Monoclinic Cu2VTe3 from first principles

Cu2VTe3 was modelled from Cu2TiTe3 (P21/m) by replacing Ti by V.

rev-vdW-DF2: plane-wave DFT (VASP), gave the structure
r2SCAN+D3(BJ): meta-GGA DFT (VASP), at the rev-vdW-DF2 geometry

Computing times, on virtual CPUs of a shared Intel Xeon server
Method | k-points | One run
rev-vdW-DF2 (VASP) | 4×8×3 | not given
r2SCAN+D3(BJ) (VASP) | 4×8×3 | not given
PBEsol+DMFT (w2dynamics) | 10×6×4 | 11 min on 16 CPUs
One run is the wall time to compute the 12-atom cell from scratch, at fixed geometry with those k-points, plus any analysis of its bands, orbitals and charges, which differs between methods. DMFT's k-points and times are for primitive cells, which can have fewer atoms, and one run covers its bands and all the iterations of its loop.

The density of states is a broadened average over interpolated bands, and can be 20% or more from the value at the Fermi level itself. The spins were started parallel, and another order may lie lower.

data_Cu2VTe3
_symmetry_space_group_name_H-M 'P21/m'
_symmetry_Int_Tables_number 11
_cell_length_a 7.51
_cell_length_b 3.755
_cell_length_c 10.246
_cell_angle_alpha 90
_cell_angle_beta 104.61
_cell_angle_gamma 90
loop_
_atom_site_label
_atom_site_fract_x
_atom_site_fract_y
_atom_site_fract_z
V1 0.7707 0.25 0.2907
Cu1 0.0446 0.75 0.4306
Cu2 0.5897 0.75 0.082
Te1 0.4176 0.25 0.1776
Te2 0.2899 0.25 0.5208
Te3 0.0574 0.25 0.8297

Property | Method and value
Formation energy (eV/atom) | rev-vdW-DF2 gives −0.158
Spin moment per atom (μB) | rev-vdW-DF2 gives 0.21, r2SCAN+D3(BJ) gives 0.22
Volume per atom (Å³) | rev-vdW-DF2 gives 23.30
Density of states within 0.4 eV of E_F (states/eV per atom) | rev-vdW-DF2 gives 0.53, r2SCAN+D3(BJ) gives 0.41

It has no band gap in rev-vdW-DF2, and the states at the Fermi level are mainly V d. The hybrid HSE06+D3(BJ) in the program VASP has no result, as it failed a test of convergence. Dynamical mean-field theory (PBEsol+DMFT in w2dynamics; U = 4.9 eV and J = 0.64 eV on V d; a static U of 2 eV on Te p) describes the paramagnet at 600 K. Such results depend on U and J, and some true Mott insulators stay metals. The paramagnet is a metal whose quasiparticles are damped, so its mass enhancement is rough. It has a mass enhancement of 3.0 and unscreened d moments of up to 1.6 μB.